Monoclinic Mg5SnS5Se from first principles

This crystal was built from Pb5SnS5Se (Pm; itself made from PbS by substitution) by replacing Pb by Mg.

We optimised the atoms and lattice with plane-wave PBEsol in GPAW, keeping the symmetry. We then ran the hybrid HSE06 (VASP) on the result. For comparison we relaxed it with the machine-learned potential PET-OMat-S.

Computing times, on virtual CPUs of a shared Intel Xeon server
Method | k-points | One run
PBEsol (GPAW) | 5×9×4 | 3.5 min on 6 CPUs
HSE06 (VASP) | 3×5×2 | not given
PET-OMat-S | n/a | under 1 s on 1 CPU
One run is the wall time to compute the 12-atom cell from scratch, at fixed geometry with those k-points, plus any analysis of its bands, orbitals and charges, which differs between methods.

The formation energy's elemental references include the S8 molecule.

The crystal is monoclinic, Pm (No. 6), with a = 6.532 Å, b = 3.765 Å, c = 9.287 Å, β = 90.4°. Its sites are S 1a (0.665, 0, 0.836), 1b (0.514, 1/2, 0.508), 1a (0.351, 0, 0.146), 1b (0.167, 1/2, 0.835), 1b (0.820, 1/2, 0.156); Se 1a (0.985, 0, 0.517); Sn 1b (0.171, 1/2, 0.330); Mg 1a (0.002, 0, 0.998), 1b (0.825, 1/2, 0.684), 1a (0.661, 0, 0.328), 1b (0.499, 1/2, 0.992), 1a (0.341, 0, 0.670). Sn has 4 S at 2.78 to 2.80 and 2 Se at 2.84 Å.

At 0 K, PET-OMat-S finds no imaginary vibration in a supercell of 48 atoms.

Property | Method and value
Band gap (eV) | PBEsol gives 1.00, HSE06 gives 1.64
Formation energy (eV/atom) | PBEsol gives −1.244, PET-OMat-S gives −1.184
Volume per atom (Å³) | PBEsol gives 19.03, PET-OMat-S gives 19.65
Bulk modulus (GPa) | PET-OMat-S gives 66
Harmonic-mean electron mass (m_e) | PBEsol gives 0.334
Harmonic-mean hole mass (m_e) | PBEsol gives 0.50

In PBEsol the gap is indirect; the valence edge is mainly S p, Sn s and Se p; the conduction edge is mainly Mg s.